Crystal record: Y2AuCuSi2 (P-6m2)

The starting structure is a calculated one from the Open Quantum Materials Database.

How was it computed?
Our DFT code relaxed the cell in r2SCAN, with our DFT code's soft PAW datasets, plane waves to 500 eV, Gaussian smearing of 0.1 eV. That geometry also served for SOGGA (VASP). A copy was also relaxed with PBEsol (our DFT code) and the machine-learned potential PET-MAD-S 1.6.

Computing times, on virtual CPUs of a shared AMD EPYC server
Method | k-points | One run
r2SCAN (our DFT code) | 10×10×5 | 45 s on 1 CPU
r2SCAN (VASP) | 10×10×5 | not given
PBEsol (our DFT code) | 10×10×5 | 27 s on 1 CPU
SOGGA (VASP) | 10×10×5 | not given
r2SCAN+SOC (our DFT code) | 10×10×5 | 1.8 min on 1 CPU
PET-MAD-S 1.6 | n/a | under 1 s on 1 CPU
One run is the wall time to compute the 6-atom cell from scratch, at fixed geometry with those k-points, plus any analysis of its bands, orbitals and charges, which differs between methods.

SOGGA is a GGA for solids, which keeps the gradient expansion to second order. The density of states is a broadened average over interpolated bands, and can be 20% or more from the value at the Fermi level itself.

Where are the atoms?
The crystal is hexagonal (P-6m2). Its primitive cell in extended XYZ format, in Å:
6
Lattice="4.1844 0 0 -2.0922 3.6238 0 0 0 7.8098" pbc="T T T"
Si 0 2.416 3.905
Si 2.092 1.208 0
Cu 0 2.416 0
Y 0 0 1.901
Y 0 0 5.909
Au 2.092 1.208 3.905

What is known of its stability?
At 0 K, PBEsol finds it unstable, with imaginary vibration at the zone centre (down to 58i cm⁻¹).

What does the calculation predict?
Formation energy (eV/atom): r2SCAN gives −0.824, PBEsol gives −0.797, PET-MAD-S 1.6 gives −0.824
Volume per atom (Å³): r2SCAN gives 19.74, PBEsol gives 19.13, PET-MAD-S 1.6 gives 19.73
Bulk modulus (GPa): PBEsol gives 105, PET-MAD-S 1.6 gives 94
Density of states at E_F (states/eV per atom): r2SCAN gives 0.41, PBEsol gives 0.45, SOGGA gives 0.48
Shear modulus (GPa): PBEsol gives 55, PET-MAD-S 1.6 gives 51
Debye temperature from elasticity (K): PBEsol gives 345, PET-MAD-S 1.6 gives 334
Highest phonon at Γ (cm⁻¹): PBEsol gives 356, PET-MAD-S 1.6 gives 350

It has no band gap in r2SCAN.